Relaxed structures: K2NaGaAs2

The outermost plane of K on both faces of a (010) film of K2NaGaAs2 was replaced by Rb or Cs. The film has 12 atoms in its cell. They relaxed, at the in-plane lattice that an earlier step gave it.

A (010) film of K2NaGaAs2, about 7 Å thick, relaxed in PBEsol (our DFT code):
12
Lattice="6.5357 0 0 0 6.703 0 0 0 18.1044" pbc="T T F"
K 3.268 1.646 6.521
K 0 5.057 6.521
As 0 1.364 7.638
As 3.268 5.339 7.638
Ga 1.634 0 9.052
Ga 4.902 0 9.052
Na 1.634 3.351 9.052
Na 4.902 3.351 9.052
As 3.268 1.364 10.466
As 0 5.339 10.466
K 0 1.646 11.583
K 3.268 5.057 11.583

A (010) film of K2NaGaAs2, about 7 Å thick, relaxed in r2SCAN (VASP):
12
Lattice="6.5357 0 0 0 6.703 0 0 0 18.1044" pbc="T T F"
K 3.268 1.665 6.494
K 0 5.038 6.494
As 0 1.372 7.641
As 3.268 5.331 7.641
Ga 1.634 0 9.052
Ga 4.902 0 9.052
Na 1.634 3.351 9.052
Na 4.902 3.351 9.052
As 3.268 1.372 10.463
As 0 5.331 10.463
K 0 1.665 11.611
K 3.268 5.038 11.611

A (010) film of K2NaGaAs2, about 7 Å thick, with Rb for the outermost K, relaxed in PBEsol (our DFT code):
12
Lattice="6.5357 0 0 0 6.703 0 0 0 18.0603" pbc="T T F"
Rb 3.268 1.701 6.356
Rb 0 5.002 6.356
As 0 1.365 7.625
As 3.268 5.338 7.625
Ga 1.634 0 9.03
Ga 4.902 0 9.03
Na 1.634 3.351 9.03
Na 4.902 3.351 9.03
As 3.268 1.365 10.436
As 0 5.338 10.436
Rb 0 1.701 11.704
Rb 3.268 5.002 11.704

A (010) film of K2NaGaAs2, about 7 Å thick, with Rb for the outermost K, relaxed in r2SCAN (VASP):
12
Lattice="6.5357 0 0 0 6.703 0 0 0 18.0603" pbc="T T F"
Rb 3.268 1.724 6.31
Rb 0 4.979 6.31
As 0 1.37 7.626
As 3.268 5.333 7.626
Ga 1.634 0 9.03
Ga 4.902 0 9.03
Na 1.634 3.351 9.03
Na 4.902 3.351 9.03
As 3.268 1.37 10.434
As 0 5.333 10.434
Rb 0 1.724 11.751
Rb 3.268 4.979 11.751

A (010) film of K2NaGaAs2, about 7 Å thick, with Cs for the outermost K, relaxed in PBEsol (our DFT code):
12
Lattice="6.5357 0 0 0 6.703 0 0 0 18.0603" pbc="T T F"
Cs 3.268 1.745 6.192
Cs 0 4.958 6.192
As 0 1.365 7.637
As 3.268 5.338 7.637
Ga 1.634 0 9.03
Ga 4.902 0 9.03
Na 1.634 3.351 9.03
Na 4.902 3.351 9.03
As 3.268 1.365 10.423
As 0 5.338 10.423
Cs 0 1.745 11.868
Cs 3.268 4.958 11.868

A (010) film of K2NaGaAs2, about 7 Å thick, with Cs for the outermost K, relaxed in r2SCAN (VASP):
12
Lattice="6.5357 0 0 0 6.703 0 0 0 18.0603" pbc="T T F"
Cs 3.268 1.767 6.105
Cs 0 4.936 6.105
As 0 1.368 7.637
As 3.268 5.335 7.637
Ga 1.634 0 9.03
Ga 4.902 0 9.03
Na 1.634 3.351 9.03
Na 4.902 3.351 9.03
As 3.268 1.368 10.423
As 0 5.335 10.423
Cs 0 1.767 11.955
Cs 3.268 4.936 11.955
